Crystal record: CrGaV2O8 (C2/m)

This crystal was modelled from GaVO4 (Cmcm) by replacing 50% of the Ga by Al in an ordered pattern, then replacing Al by Cr.

r2SCAN: meta-GGA DFT, gave the structure
HSE06: hybrid DFT, relaxed for itself
PBEsol: plane-wave DFT, relaxed for itself

Computing times, on virtual CPUs of a shared AMD EPYC server
Method | k-points | One run
r2SCAN | 7×7×5 | 2.1 min on 1 CPU
PBEsol | 7×7×5 | 92 s on 1 CPU
r2SCAN (second run) | 7×7×5 | 75 s on 1 CPU
HSE06 | 4×4×3 | 73 s on 2 CPUs
PBEsol+DMFT (w2dynamics) | 8×8×6 | not given
One run is the wall time to compute the 12-atom cell from scratch, at fixed geometry with those k-points, plus any analysis of its bands, orbitals and charges, which differs between methods. Semilocal runs correct the energies, forces and stresses of HSE06 for a coarse k-mesh, and a single run's time leaves them out. DMFT's k-points and times are for primitive cells, which can have fewer atoms, and one run covers its bands and all the iterations of its loop.

The HSE06 k-mesh is coarse, which can put its gap about 0.05 eV off. Bulk CrGaV2O8 was computed with parallel spins. At its relaxed geometry under PBEsol, the lower of two antiparallel starts ends within 15 meV per magnetic atom, so the true order is left open.

The crystal is monoclinic (C2/m). Its primitive cell in fractional coordinates:
a, b, c = 4.956, 4.956, 6.036 Å; α, β, γ = 89.94°, 90.06°, 111.72°
O 0.7639 0.2361 0.5307
O 0.2361 0.7639 0.4693
O 0.2378 0.7622 0.0298
O 0.7622 0.2378 0.9702
O 0.2543 0.2125 0.75
O 0.7457 0.7875 0.25
O 0.2125 0.2543 0.25
O 0.7875 0.7457 0.75
V 0.643 0.357 0.7496
V 0.357 0.643 0.2504
Cr 0 0 0.5
Ga 0 0 0

V has 4 O at 1.65 to 1.79 Å; Cr has 6 O at 1.95 to 2.00 Å; Ga has 6 O at 1.96 to 2.00 Å.

At 0 K, r2SCAN finds no imaginary vibration at the zone centre.

Property | r2SCAN | HSE06 | PBEsol
Band gap (eV) | 2.08 | 3.98 | 0.99
Formation energy (eV/atom) | −2.415 | −2.300 | −2.199
Spin moment per atom (μB) | 0.25 | 0.25 | 0.25
Volume per atom (Å³) | 11.48 | 11.54 | 11.43
Bulk modulus (GPa) | n/a | n/a | 104
Harmonic-mean electron mass (m_e) | 1.415 | 1.312 | 1.183

In r2SCAN the valence edge is mainly Cr d and O p; the conduction edge is mainly V d and Cr d. Dynamical mean-field theory (PBEsol+DMFT in w2dynamics; U = 5.7 eV and J = 0.7 eV on Cr d; a static U of 8 eV on O p) describes the paramagnet at 600 K. Such results depend on U and J, and a gap is typically 0.6 eV off. The paramagnet is an insulator, whose states are 73% Cr d just below the gap and 14% just above. It has a gap of about 2.2 eV and unscreened d moments of up to 2.9 μB.